Relaxed structures: InGaN2

Films of InGaN2 with (010) faces were cut to different thicknesses. Each has the bulk's composition, and bare surfaces. Indices refer to the conventional cell of the ordered crystal (Cm). The in-plane lattice was held at the bulk's, and all atoms relaxed.

The (010) surface of InGaN2 (Cm), 5.0 Å film, relaxed in PBEsol (VASP):
12
Lattice="5.4292 0 0 -0.0004 5.8222 0 0 0 16.6181" pbc="T T F"
N 4.856 0.926 6.495
In 2.798 0.775 6.671
N 1.902 4.717 6.694
Ga 0.101 5.059 6.899
N 2.124 2.04 8.309
In 5.396 2.015 8.309
Ga 2.64 3.896 8.309
N 4.622 4.026 8.309
Ga 0.101 5.059 9.719
In 2.798 0.775 9.947
N 1.902 4.717 9.924
N 4.856 0.926 10.123

The (010) surface of InGaN2 (Cm), 10.1 Å film, relaxed in PBEsol (VASP):
24
Lattice="5.4292 0 0 -0.0004 5.8222 0 0 0 21.6552" pbc="T T F"
N 4.873 0.912 6.514
In 2.815 0.787 6.665
N 1.91 4.745 6.705
Ga 0.121 5.066 6.99
In 5.413 2.013 8.266
N 2.139 2.061 8.253
Ga 2.682 3.907 8.25
N 4.649 4.028 8.34
N 1.94 4.754 9.863
In 2.695 0.933 10.012
Ga 5.422 4.832 9.999
N 4.862 0.894 10.1
In 2.695 3.845 11.643
N 4.862 3.805 11.555
Ga 5.422 1.921 11.656
N 1.94 1.843 11.792
N 4.65 1.117 13.316
Ga 2.683 0.996 13.405
In 5.413 4.924 13.389
N 2.139 4.972 13.402
Ga 0.121 2.155 14.665
N 1.91 1.834 14.951
In 2.814 3.698 14.99
N 4.873 3.823 15.141

The (010) surface of InGaN2 (Cm), 15.1 Å film, relaxed in PBEsol (VASP):
36
Lattice="5.4292 0 0 -0.0004 5.8222 0 0 0 26.6923" pbc="T T F"
N 4.877 0.916 6.527
In 2.818 0.79 6.663
N 1.916 4.746 6.688
Ga 0.128 5.067 6.988
Ga 2.687 3.911 8.237
In 5.417 2.013 8.283
N 2.143 2.065 8.251
N 4.654 4.03 8.34
N 1.943 4.762 9.843
In 2.703 0.937 10.006
Ga 5.428 4.838 9.995
N 4.87 0.898 10.123
N 4.867 3.797 11.552
In 2.701 3.85 11.619
Ga 5.428 1.915 11.703
N 1.947 1.859 11.783
Ga 2.707 1.006 13.346
N 4.675 1.126 13.346
In 5.412 4.898 13.346
N 2.144 4.98 13.346
N 1.947 1.859 14.91
Ga 5.428 1.915 14.989
N 4.867 3.797 15.141
In 2.701 3.85 15.074
N 4.87 0.898 16.569
In 2.703 0.937 16.686
Ga 5.428 4.838 16.698
N 1.943 4.762 16.849
In 5.417 2.013 18.41
N 2.143 2.065 18.442
N 4.654 4.03 18.353
Ga 2.687 3.911 18.456
Ga 0.128 5.067 19.705
In 2.818 0.79 20.03
N 1.916 4.746 20.004
N 4.877 0.916 20.166
